Crystal record: PtMo3Se5Te3 (P3m1)

This crystal was modelled from WMo3Se5Te3 (P3m1; itself made from MoSe2 by substitution) by replacing W by Pt.

How was it computed?
The geometry is from rev-vdW-DF2 (VASP, 500 eV cutoff) under symmetry constraints.

Computing times, on virtual CPUs of a shared server
Method | k-points | One run
rev-vdW-DF2 (VASP) | 11×11×1 | not given
MS2 (GPAW) | 11×11×1 | 3 min on 8 CPUs
One run is the wall time to compute the 12-atom cell from scratch, at fixed geometry with those k-points, plus any analysis of its bands, orbitals and charges, which differs between methods.

The density of states is a broadened average over interpolated bands, and can be 20% or more from the value at the Fermi level itself.

Where are the atoms?
The crystal is trigonal, P3m1 (No. 156), with a = 3.410 Å, c = 26.548 Å. Its sites are Se 1a (0, 0, 0.1924), 1b (1/3, 2/3, 0.3033), 1a (0, 0, 0.0687), 1b (1/3, 2/3, 0.8136), 1a (0, 0, 0.5588); Mo 1b (1/3, 2/3, 0.1304), 1a (0, 0, 0.8748), 1b (1/3, 2/3, 0.6200); Te 1b (1/3, 2/3, 0.4373), 1b (1/3, 2/3, 0.9456), 1a (0, 0, 0.6908); Pt 1a (0, 0, 0.3643).

What does the calculation predict?
Method | Formation energy (eV/atom) | Volume per atom (Å³) | Density of states within 0.4 eV of E_F (states/eV per atom)
rev-vdW-DF2 | −0.363 | 22.28 | 0.24

It has no band gap in rev-vdW-DF2, and the states at the Fermi level are mainly Pt d and Se p.